Crystal record: Au2Cu3Al2 (C2/m)

The starting structure is a calculated one from the Alexandria database (agm003306362).

The geometry is from r2SCAN (our DFT code, 500 eV cutoff) under symmetry constraints. Values from PBEsol (our DFT code) and the machine-learned potential PET-OMAD-S follow a separate relaxation.

Computing times, on virtual CPUs of a shared Intel Xeon server
Method | k-points | One run
r2SCAN (our DFT code) | 11×11×6 | 1.7 min on 4 CPUs
r2SCAN (GPAW) | 11×11×6 | not given
PBEsol (our DFT code) | 11×11×6 | 90 s on 2 CPUs
SCAN+rVV10 (VASP) | 11×11×6 | not given
r2SCAN+SOC (our DFT code) | 11×11×6 | 3.3 min on 4 CPUs
HSE06 (our DFT code) | 10×10×6 | 3.4 min on 8 CPUs
PET-OMAD-S | n/a | under 1 s on 1 CPU
One run is the wall time to compute the 7-atom cell from scratch, at fixed geometry with those k-points, plus any analysis of its bands, orbitals and charges, which differs between methods.

The density of states is a broadened average over interpolated bands, and can be 20% or more from the value at the Fermi level itself.

Formation energy (eV/atom): r2SCAN gives −0.212, PBEsol gives −0.232, PET-OMAD-S gives −0.234
Volume per atom (Å³): r2SCAN gives 14.09, PBEsol gives 13.93, PET-OMAD-S gives 13.89
Bulk modulus (GPa): PBEsol gives 148, PET-OMAD-S gives 136
Density of states at E_F (states/eV per atom): r2SCAN gives 0.26, PBEsol gives 0.27
Highest phonon at Γ (cm⁻¹): PBEsol gives 334, PET-OMAD-S gives 335

It has no band gap in r2SCAN. It has none in HSE06 either. The force field EAM has no result, as it relaxes the parent to another structure.

At 0 K, PBEsol finds no imaginary vibration at the zone centre.

The crystal is monoclinic (C2/m). Its primitive cell in fractional coordinates:
a, b, c = 4.785, 4.785, 6.339 Å; α, β, γ = 95.31°, 95.31°, 43.07°
Al 0.1348 0.1348 0.3945
Al 0.8652 0.8652 0.6055
Cu 0 0 0
Cu 0.2996 0.2996 0.8768
Cu 0.7004 0.7004 0.1232
Au 0.4116 0.4116 0.2906
Au 0.5884 0.5884 0.7094